Crystal record: NbRu2 (I4/mmm)

NbRu2 was derived from MoRu2 (I4/mmm; itself made from Ru by substitution) by replacing Mo by Nb.

Method
We optimised the atoms and lattice with plane-wave r2SCAN in our DFT code, keeping the symmetry. For comparison we relaxed it with PBEsol (our DFT code).

Computing times, on virtual CPUs of a shared Intel Xeon (Granite Rapids) server
Method | k-points | One run
r2SCAN (our DFT code) | 14×14×14 | 88 s on 1 CPU
r2SCAN (VASP) | 14×14×14 | not given
PBEsol (our DFT code) | 14×14×14 | 58 s on 1 CPU
r2SCAN+SOC (our DFT code) | 14×14×14 | 7.3 min on 1 CPU
One run is the wall time to compute the 3-atom cell from scratch, at fixed geometry with those k-points, plus any analysis of its bands, orbitals and charges, which differs between methods.

The plasma energy is the unscreened one, from the bands' slopes on the Fermi surface, which was sampled on a fine grid of its own, and not on the k-mesh. It is not the plasmon's energy, which is shifted by transitions between bands. Among metals that have been measured, Drude fits to optical data mostly come within 10% of such values for simple and noble metals. They are up to about 40% lower for transition metals and their compounds, and lower still for strongly correlated ones. The mean over directions is a root mean square, and can be far from the value in any one direction: here the values in the basal plane and along c differ by a factor of up to 1.8. The product ρλ of resistivity and mean free path follows from the Fermi surface alone, which was sampled on a fine grid of its own, and not on the k-mesh. It assumes one mean free path λ for all electrons, and gives neither ρ nor λ by itself. The smaller it is, the less resistivity a thin film's or wire's surfaces add. As a guide to real films it is rough: among metals that have been measured, fits to resistivity against thickness match it for some, and are larger for most, at times tenfold. The mean over directions is a harmonic one, and can be far from the value in any one direction: here the values in the basal plane and along c differ by a factor of up to 2.4.

Properties
Property | r2SCAN | PBEsol
Formation energy (eV/atom) | −0.062 | −0.034
Volume per atom (Å³) | 15.14 | 14.86
Drude plasma energy (mean over directions), in eV | 5.94 | 5.92
Resistivity times mean free path, ρλ (mean over directions), in 10⁻¹⁶ Ω m² | 8.66 | 8.28

It has no band gap in r2SCAN, and the states at the Fermi level are mainly Ru d and Nb d.

Stability
At 0 K, PBEsol finds an imaginary vibration in a supercell of 192 atoms, which may only come from too few k-points.

Structure
Tetragonal, I4/mmm (No. 139), with a = 2.748 Å, c = 12.028 Å
Nb 2a (0, 0, 0)
Ru 4e (0, 0, 0.3196)